Relaxed structures: SnO

In a sheet of SnO, every O atom was replaced by S or Se. Each began in the structure of SnO, and the atoms and the in-plane lattice relaxed within its symmetry.

A sheet of SnS, unstable to distortion according to a learned potential, relaxed in PBE (GPAW):
4
Lattice="4.891 0 0 0 4.891 0 0 0 15.8386" pbc="T T F"
Sn 2.445 0 6.708
S 0 0 7.919
S 2.445 2.445 7.919
Sn 0 2.445 9.131

A sheet of SnSe, unstable to distortion according to a learned potential, relaxed in PBE (GPAW):
4
Lattice="5.1575 0 0 0 5.1575 0 0 0 15.9864" pbc="T T F"
Sn 2.579 0 6.753
Se 0 0 7.993
Se 2.579 2.579 7.993
Sn 0 2.579 9.233
